Relaxed structures: LaAuZnAl2

In LaAuZnAl2, every Au atom was replaced by Cu, Ag or Cd. Each began in the structure of LaAuZnAl2, and the atoms and the lattice relaxed within its symmetry.

LaAuZnAl2 (I-4m2), relaxed in PBEsol (our DFT code):
{"group": "I-4m2", "cell": {"a": 4.37, "c": 10.514}, "sites": [["Al", "4e", 0, 0, 0.3775], ["Au", "2d", 0, 0.5, 0.75], ["La", "2a", 0, 0, 0], ["Zn", "2c", 0, 0.5, 0.25]]}

LaAuZnAl2 (I-4m2), relaxed in SOGGA (VASP):
{"group": "I-4m2", "cell": {"a": 4.35, "c": 10.507}, "sites": [["Al", "4e", 0, 0, 0.3777], ["Au", "2d", 0, 0.5, 0.75], ["La", "2a", 0, 0, 0], ["Zn", "2c", 0, 0.5, 0.25]]}

LaAuZnAl2 (I-4m2), relaxed in BLYP (VASP):
{"group": "I-4m2", "cell": {"a": 4.53, "c": 10.707}, "sites": [["Al", "4e", 0, 0, 0.3778], ["Au", "2d", 0, 0.5, 0.75], ["La", "2a", 0, 0, 0], ["Zn", "2c", 0, 0.5, 0.25]]}

LaAuZnAl2 (I-4m2), relaxed in r2SCAN+D4 (our DFT code):
{"group": "I-4m2", "cell": {"a": 4.4, "c": 10.516}, "sites": [["Al", "4e", 0, 0, 0.3769], ["Au", "2d", 0, 0.5, 0.75], ["La", "2a", 0, 0, 0], ["Zn", "2c", 0, 0.5, 0.25]]}

LaAuZnAl2 (I-4m2), relaxed in HSE06 (our DFT code):
{"group": "I-4m2", "cell": {"a": 4.408, "c": 10.635}, "sites": [["Al", "4e", 0, 0, 0.3783], ["Au", "2d", 0, 0.5, 0.75], ["La", "2a", 0, 0, 0], ["Zn", "2c", 0, 0.5, 0.25]]}

LaCuZnAl2 (I-4m2), relaxed in PBEsol (our DFT code):
{"group": "I-4m2", "cell": {"a": 4.311, "c": 10.249}, "sites": [["Al", "4e", 0, 0, 0.3733], ["Cu", "2d", 0, 0.5, 0.75], ["La", "2a", 0, 0, 0], ["Zn", "2c", 0, 0.5, 0.25]]}

LaCuZnAl2 (I-4m2), relaxed in SOGGA (VASP):
{"group": "I-4m2", "cell": {"a": 4.299, "c": 10.23}, "sites": [["Al", "4e", 0, 0, 0.3735], ["Cu", "2d", 0, 0.5, 0.75], ["La", "2a", 0, 0, 0], ["Zn", "2c", 0, 0.5, 0.25]]}

LaCuZnAl2 (I-4m2), relaxed in BLYP (VASP):
{"group": "I-4m2", "cell": {"a": 4.445, "c": 10.517}, "sites": [["Al", "4e", 0, 0, 0.3745], ["Cu", "2d", 0, 0.5, 0.75], ["La", "2a", 0, 0, 0], ["Zn", "2c", 0, 0.5, 0.25]]}

LaCuZnAl2 (I-4m2), relaxed in r2SCAN+D4 (our DFT code):
{"group": "I-4m2", "cell": {"a": 4.337, "c": 10.267}, "sites": [["Al", "4e", 0, 0, 0.3727], ["Cu", "2d", 0, 0.5, 0.75], ["La", "2a", 0, 0, 0], ["Zn", "2c", 0, 0.5, 0.25]]}

LaCuZnAl2 (I-4m2), relaxed in HSE06 (our DFT code):
{"group": "I-4m2", "cell": {"a": 4.362, "c": 10.408}, "sites": [["Al", "4e", 0, 0, 0.3748], ["Cu", "2d", 0, 0.5, 0.75], ["La", "2a", 0, 0, 0], ["Zn", "2c", 0, 0.5, 0.25]]}

LaAgZnAl2 (I-4m2), relaxed in PBEsol (our DFT code):
{"group": "I-4m2", "cell": {"a": 4.381, "c": 10.567}, "sites": [["Ag", "2d", 0, 0.5, 0.75], ["Al", "4e", 0, 0, 0.3786], ["La", "2a", 0, 0, 0], ["Zn", "2c", 0, 0.5, 0.25]]}

LaAgZnAl2 (I-4m2), relaxed in SOGGA (VASP):
{"group": "I-4m2", "cell": {"a": 4.364, "c": 10.553}, "sites": [["Ag", "2d", 0, 0.5, 0.75], ["Al", "4e", 0, 0, 0.3787], ["La", "2a", 0, 0, 0], ["Zn", "2c", 0, 0.5, 0.25]]}

LaAgZnAl2 (I-4m2), relaxed in BLYP (VASP):
{"group": "I-4m2", "cell": {"a": 4.528, "c": 10.842}, "sites": [["Ag", "2d", 0, 0.5, 0.75], ["Al", "4e", 0, 0, 0.3801], ["La", "2a", 0, 0, 0], ["Zn", "2c", 0, 0.5, 0.25]]}

LaAgZnAl2 (I-4m2), relaxed in r2SCAN+D4 (our DFT code):
{"group": "I-4m2", "cell": {"a": 4.412, "c": 10.592}, "sites": [["Ag", "2d", 0, 0.5, 0.75], ["Al", "4e", 0, 0, 0.3784], ["La", "2a", 0, 0, 0], ["Zn", "2c", 0, 0.5, 0.25]]}

LaAgZnAl2 (I-4m2), relaxed in HSE06 (our DFT code):
{"group": "I-4m2", "cell": {"a": 4.425, "c": 10.746}, "sites": [["Ag", "2d", 0, 0.5, 0.75], ["Al", "4e", 0, 0, 0.3803], ["La", "2a", 0, 0, 0], ["Zn", "2c", 0, 0.5, 0.25]]}

LaCdZnAl2 (I-4m2), relaxed in PBEsol (our DFT code):
{"group": "I-4m2", "cell": {"a": 4.355, "c": 11.067}, "sites": [["Al", "4e", 0, 0, 0.3853], ["Cd", "2d", 0, 0.5, 0.75], ["La", "2a", 0, 0, 0], ["Zn", "2c", 0, 0.5, 0.25]]}

LaCdZnAl2 (I-4m2), relaxed in SOGGA (VASP):
{"group": "I-4m2", "cell": {"a": 4.336, "c": 11.071}, "sites": [["Al", "4e", 0, 0, 0.3856], ["Cd", "2d", 0, 0.5, 0.75], ["La", "2a", 0, 0, 0], ["Zn", "2c", 0, 0.5, 0.25]]}

LaCdZnAl2 (I-4m2), relaxed in BLYP (VASP):
{"group": "I-4m2", "cell": {"a": 4.521, "c": 11.336}, "sites": [["Al", "4e", 0, 0, 0.3863], ["Cd", "2d", 0, 0.5, 0.75], ["La", "2a", 0, 0, 0], ["Zn", "2c", 0, 0.5, 0.25]]}

LaCdZnAl2 (I-4m2), relaxed in r2SCAN+D4 (our DFT code):
{"group": "I-4m2", "cell": {"a": 4.387, "c": 11.11}, "sites": [["Al", "4e", 0, 0, 0.3853], ["Cd", "2d", 0, 0.5, 0.75], ["La", "2a", 0, 0, 0], ["Zn", "2c", 0, 0.5, 0.25]]}

LaCdZnAl2 (I-4m2), relaxed in HSE06 (our DFT code):
{"group": "I-4m2", "cell": {"a": 4.399, "c": 11.26}, "sites": [["Al", "4e", 0, 0, 0.387], ["Cd", "2d", 0, 0.5, 0.75], ["La", "2a", 0, 0, 0], ["Zn", "2c", 0, 0.5, 0.25]]}

LaCuZnAl2 (I-4m2), held on the lattice of LaAuZnAl2, relaxed in r2SCAN (our DFT code):
{"group": "I-4m2", "cell": {"a": 4.411, "c": 10.57}, "sites": [["Al", "4e", 0, 0, 0.3728], ["Cu", "2d", 0, 0.5, 0.75], ["La", "2a", 0, 0, 0], ["Zn", "2c", 0, 0.5, 0.25]]}

LaCuZnAl2 (I-4m2), held on the lattice of LaAuZnAl2, relaxed in PBEsol (our DFT code):
{"group": "I-4m2", "cell": {"a": 4.37, "c": 10.514}, "sites": [["Al", "4e", 0, 0, 0.3734], ["Cu", "2d", 0, 0.5, 0.75], ["La", "2a", 0, 0, 0], ["Zn", "2c", 0, 0.5, 0.25]]}

LaCuZnAl2 (I-4m2), held on the lattice of LaAuZnAl2, relaxed in SOGGA (VASP):
{"group": "I-4m2", "cell": {"a": 4.35, "c": 10.506}, "sites": [["Al", "4e", 0, 0, 0.3737], ["Cu", "2d", 0, 0.5, 0.75], ["La", "2a", 0, 0, 0], ["Zn", "2c", 0, 0.5, 0.25]]}

LaCuZnAl2 (I-4m2), held on the lattice of LaAuZnAl2, relaxed in BLYP (VASP):
{"group": "I-4m2", "cell": {"a": 4.531, "c": 10.706}, "sites": [["Al", "4e", 0, 0, 0.3744], ["Cu", "2d", 0, 0.5, 0.75], ["La", "2a", 0, 0, 0], ["Zn", "2c", 0, 0.5, 0.25]]}

LaCuZnAl2 (I-4m2), held on the lattice of LaAuZnAl2, relaxed in r2SCAN+D4 (our DFT code):
{"group": "I-4m2", "cell": {"a": 4.4, "c": 10.514}, "sites": [["Al", "4e", 0, 0, 0.3727], ["Cu", "2d", 0, 0.5, 0.75], ["La", "2a", 0, 0, 0], ["Zn", "2c", 0, 0.5, 0.25]]}

LaCuZnAl2 (I-4m2), held on the lattice of LaAuZnAl2, relaxed in HSE06 (our DFT code):
{"group": "I-4m2", "cell": {"a": 4.408, "c": 10.636}, "sites": [["Al", "4e", 0, 0, 0.3752], ["Cu", "2d", 0, 0.5, 0.75], ["La", "2a", 0, 0, 0], ["Zn", "2c", 0, 0.5, 0.25]]}
